Relaxed structures: Sn2S3Se

Sheets with different numbers of (100) layers were taken from layered Sn2S3Se, stacked as in the bulk. Indices refer to the conventional cell of the ordered crystal (Pm). On the hexagonal axes of the simpler crystal in which S and Se aren't told apart, (100) is of the type {0001}. Each sheet stands free in vacuum, and its atoms and in-plane lattice relaxed.

Sn2S3Se (Pm), relaxed in PBE+D3(BJ) (VASP):
{"group": "Pm", "cell": {"a": 5.868, "b": 3.712, "c": 6.421, "beta": 90.03}, "sites": [["S", "1a", 0.2561, 0, 0.1684], ["S", "1b", 0.2535, 0.5, 0.6654], ["S", "1b", 0.7544, 0.5, 0.3314], ["Se", "1a", 0.7277, 0, 0.8347], ["Sn", "1a", 0.0016, 0, 0.4982], ["Sn", "1b", 0.0066, 0.5, 0.0018]]}

A sheet of Sn2S3Se (Pm), 2 layers, relaxed in PBE+D3(BJ) (VASP):
12
Lattice="3.7084 0 0 0 6.4138 0 0 0 21.9672" pbc="T T F"
Se 0 1.062 6.478
S 1.854 4.288 6.643
Sn 0 3.219 8.101
Sn 1.854 6.404 8.122
S 1.854 2.145 9.575
S 0 5.339 9.59
Se 0 1.066 12.371
S 1.854 4.284 12.535
Sn 0 3.219 13.997
Sn 1.854 6.405 14.009
S 1.854 2.14 15.47
S 0 5.344 15.48
